Relaxed structures: Rb2CsScF6

Biaxial strain was applied to Rb2CsScF6 in the (110) plane. Positive strain is tensile. The atoms and the rest of the lattice relaxed, so that the only stress is the imposed one.

Rb2CsScF6 (I4/m), -2.4% biaxial strain in the (110) plane, relaxed in r2SCAN (VASP):
{"group": "C2/m", "cell": {"a": 8.966, "b": 9.472, "c": 6.353, "beta": 132.16}, "sites": [["Cs", "2b", 0, 0.5, 0], ["F", "4g", 0, 0.2125, 0], ["F", "4i", 0.1109, 0, 0.8101], ["F", "4i", 0.2164, 0.5, 0.611], ["Rb", "4h", 0, 0.2494, 0.5], ["Sc", "2a", 0, 0, 0]]}

Rb2CsScF6 (I4/m), -2.4% biaxial strain in the (110) plane, relaxed in PBEsol (VASP):
{"group": "C2/m", "cell": {"a": 8.951, "b": 9.384, "c": 6.345, "beta": 132.25}, "sites": [["Cs", "2b", 0, 0.5, 0], ["F", "4g", 0, 0.2135, 0], ["F", "4i", 0.1141, 0, 0.8148], ["F", "4i", 0.2175, 0.5, 0.6084], ["Rb", "4h", 0, 0.2492, 0.5], ["Sc", "2a", 0, 0, 0]]}

Rb2CsScF6 (I4/m), -2.4% biaxial strain in the (110) plane, relaxed in LDA (SIESTA):
{"group": "C2/m", "cell": {"a": 8.652, "b": 9.24, "c": 6.107, "beta": 131.78}, "sites": [["Cs", "2b", 0, 0.5, 0], ["F", "4g", 0, 0.2145, 0], ["F", "4i", 0.1091, 0, 0.8003], ["F", "4i", 0.2112, 0.5, 0.6081], ["Rb", "4h", 0, 0.2504, 0.5], ["Sc", "2a", 0, 0, 0]]}

Rb2CsScF6 (I4/m), -1.2% biaxial strain in the (110) plane, relaxed in r2SCAN (VASP):
{"group": "C2/m", "cell": {"a": 9.074, "b": 9.588, "c": 6.421, "beta": 133.59}, "sites": [["Cs", "2b", 0, 0.5, 0], ["F", "4g", 0, 0.2112, 0], ["F", "4i", 0.109, 0, 0.8124], ["F", "4i", 0.212, 0.5, 0.6058], ["Rb", "4h", 0, 0.2496, 0.5], ["Sc", "2a", 0, 0, 0]]}

Rb2CsScF6 (I4/m), -1.2% biaxial strain in the (110) plane, relaxed in PBEsol (VASP):
{"group": "C2/m", "cell": {"a": 9.059, "b": 9.499, "c": 6.413, "beta": 133.65}, "sites": [["Cs", "2b", 0, 0.5, 0], ["F", "4g", 0, 0.2122, 0], ["F", "4i", 0.1126, 0, 0.8174], ["F", "4i", 0.2132, 0.5, 0.6032], ["Rb", "4h", 0, 0.2495, 0.5], ["Sc", "2a", 0, 0, 0]]}

Rb2CsScF6 (I4/m), -1.2% biaxial strain in the (110) plane, relaxed in LDA (SIESTA):
{"group": "C2/m", "cell": {"a": 8.755, "b": 9.353, "c": 6.183, "beta": 133.4}, "sites": [["Cs", "2b", 0, 0.5, 0], ["F", "4g", 0, 0.2133, 0], ["F", "4i", 0.1066, 0, 0.8023], ["F", "4i", 0.2058, 0.5, 0.6024], ["Rb", "4h", 0, 0.25, 0.5], ["Sc", "2a", 0, 0, 0]]}

Rb2CsScF6 (I4/m), +1.2% biaxial strain in the (110) plane, relaxed in r2SCAN (VASP):
{"group": "C2/m", "cell": {"a": 9.082, "b": 9.821, "c": 6.425, "beta": 133.67}, "sites": [["Cs", "2b", 0, 0.5, 0], ["F", "4g", 0, 0.2084, 0], ["F", "4i", 0.1071, 0, 0.8099], ["F", "4i", 0.211, 0.5, 0.6069], ["Rb", "4h", 0, 0.2493, 0.5], ["Sc", "2a", 0, 0, 0]]}

Rb2CsScF6 (I4/m), +1.2% biaxial strain in the (110) plane, relaxed in PBEsol (VASP):
{"group": "C2/m", "cell": {"a": 9.071, "b": 9.73, "c": 6.419, "beta": 133.71}, "sites": [["Cs", "2b", 0, 0.5, 0], ["F", "4g", 0, 0.2094, 0], ["F", "4i", 0.1111, 0, 0.8157], ["F", "4i", 0.2126, 0.5, 0.6041], ["Rb", "4h", 0, 0.2492, 0.5], ["Sc", "2a", 0, 0, 0]]}

Rb2CsScF6 (I4/m), +1.2% biaxial strain in the (110) plane, relaxed in LDA (SIESTA):
{"group": "C2/m", "cell": {"a": 8.746, "b": 9.581, "c": 6.18, "beta": 133.48}, "sites": [["Cs", "2b", 0, 0.5, 0], ["F", "4g", 0, 0.2107, 0], ["F", "4i", 0.104, 0, 0.7986], ["F", "4i", 0.2039, 0.5, 0.6036], ["Rb", "4h", 0, 0.25, 0.5], ["Sc", "2a", 0, 0, 0]]}

Rb2CsScF6 (I4/m), +2.4% biaxial strain in the (110) plane, relaxed in r2SCAN (VASP):
{"group": "C2/m", "cell": {"a": 8.982, "b": 9.938, "c": 6.356, "beta": 132.32}, "sites": [["Cs", "2b", 0, 0.5, 0], ["F", "4g", 0, 0.2068, 0], ["F", "4i", 0.1074, 0, 0.8056], ["F", "4i", 0.2144, 0.5, 0.6132], ["Rb", "4h", 0, 0.2483, 0.5], ["Sc", "2a", 0, 0, 0]]}

Rb2CsScF6 (I4/m), +2.4% biaxial strain in the (110) plane, relaxed in PBEsol (VASP):
{"group": "C2/m", "cell": {"a": 8.974, "b": 9.845, "c": 6.349, "beta": 132.35}, "sites": [["Cs", "2b", 0, 0.5, 0], ["F", "4g", 0, 0.2079, 0], ["F", "4i", 0.1114, 0, 0.8113], ["F", "4i", 0.2162, 0.5, 0.6104], ["Rb", "4h", 0, 0.2478, 0.5], ["Sc", "2a", 0, 0, 0]]}

Rb2CsScF6 (I4/m), +2.4% biaxial strain in the (110) plane, relaxed in LDA (SIESTA):
{"group": "C2/m", "cell": {"a": 8.636, "b": 9.694, "c": 6.091, "beta": 131.9}, "sites": [["Cs", "2b", 0, 0.5, 0], ["F", "4g", 0, 0.2093, 0], ["F", "4i", 0.1046, 0, 0.7936], ["F", "4i", 0.2077, 0.5, 0.6107], ["Rb", "4h", 0, 0.2493, 0.5], ["Sc", "2a", 0, 0, 0]]}

Rb2CsScF6 (I4/m), +2.4% biaxial strain in the (110) plane, other dimensions held, relaxed in r2SCAN (VASP):
{"group": "C2/m", "cell": {"a": 9.187, "b": 9.938, "c": 6.575, "beta": 134.32}, "sites": [["Cs", "2b", 0, 0.5, 0], ["F", "4g", 0, 0.2067, 0], ["F", "4i", 0.108, 0, 0.8164], ["F", "4i", 0.2117, 0.5, 0.6064], ["Rb", "4h", 0, 0.2494, 0.5], ["Sc", "2a", 0, 0, 0]]}

Rb2CsScF6 (I4/m), +2.4% biaxial strain in the (110) plane, other dimensions held, relaxed in PBEsol (VASP):
{"group": "C2/m", "cell": {"a": 9.172, "b": 9.845, "c": 6.564, "beta": 134.32}, "sites": [["Cs", "2b", 0, 0.5, 0], ["F", "4g", 0, 0.2078, 0], ["F", "4i", 0.1122, 0, 0.8223], ["F", "4i", 0.2134, 0.5, 0.604], ["Rb", "4h", 0, 0.2495, 0.5], ["Sc", "2a", 0, 0, 0]]}

Rb2CsScF6 (I4/m), +2.4% biaxial strain in the (110) plane, other dimensions held, relaxed in LDA (SIESTA):
{"group": "C2/m", "cell": {"a": 8.863, "b": 9.694, "c": 6.343, "beta": 134.32}, "sites": [["Cs", "2b", 0, 0.5, 0], ["F", "4g", 0, 0.2092, 0], ["F", "4i", 0.1025, 0, 0.3981], ["F", "4i", 0.2009, 0.5, 0.8053], ["Rb", "4h", 0, 0.2505, 0.5], ["Sc", "2a", 0, 0, 0]]}
